Tetragonal Ta2V2Cr3W5Mo4 from first principles

This crystal was modelled from TaVW4Mo2 (P-4m2) by replacing 37.5% of the W by Cr in an ordered pattern.

Structure relaxed by r2SCAN in the program VASP. Also run on that structure: optPBE-vdW (VASP). Relaxed separately: PBEsol (VASP) and the machine-learned potential MACE-MPA-0.

Computing times, on virtual CPUs of a shared Intel Xeon server
Method | k-points | One run
r2SCAN (VASP) | 6×6×6 | not given
r2SCAN (GPAW) | 6×6×6 | 12 min on 8 CPUs
PBEsol (VASP) | 6×6×6 | not given
optPBE-vdW (VASP) | 6×6×6 | not given
MACE-MPA-0 | n/a | under 1 s on 1 CPU
One run is the wall time to compute the 16-atom cell from scratch, at fixed geometry with those k-points, plus any analysis of its bands, orbitals and charges, which differs between methods.

The properties listed below are for a state with no moment on Cr. optPBE-vdW is a nonlocal van der Waals functional whose exchange was fitted to molecular dimers. The density of states is a broadened average over interpolated bands, and can be 20% or more from the value at the Fermi level itself. A review of the runs doubts the formation energy from r2SCAN (VASP), as the reference from which the result counts may be unsound.

The crystal is tetragonal (I-42m). Its primitive cell in extended XYZ format, in Å:
16
Lattice="-4.3855 4.3855 0 -4.3855 -4.3855 0 4.3855 0 6.2137" pbc="T T T"
V -2.193 -2.193 3.107
V -2.193 2.193 3.107
Mo 0 2.216 4.642
Mo 0 -2.216 4.642
Mo -6.555 0 1.572
Mo -2.216 0 1.572
Ta 0 0 0.004
Ta 0 0 6.21
Cr -2.193 -2.193 0
Cr -2.193 2.193 0
Cr -4.386 0 3.107
W 0 0 3.107
W -4.386 -2.167 1.577
W -4.386 2.167 1.577
W 2.219 0 4.637
W -2.219 0 4.637

Method | Formation energy (eV/atom) | Volume per atom (Å³) | Bulk modulus (GPa) | Density of states within 0.4 eV of E_F (states/eV per atom)
r2SCAN | 0.050 | 14.94 | n/a | 0.50
PBEsol | −0.009 | 14.67 | n/a | 0.52
MACE-MPA-0 | −0.003 | 15.10 | 309 | n/a
optPBE-vdW | n/a | n/a | n/a | 0.55

It has no band gap in r2SCAN.

At 0 K, MACE-MPA-0 finds no imaginary vibration in a supercell of 64 atoms. In r2SCAN it is unstable against its elements.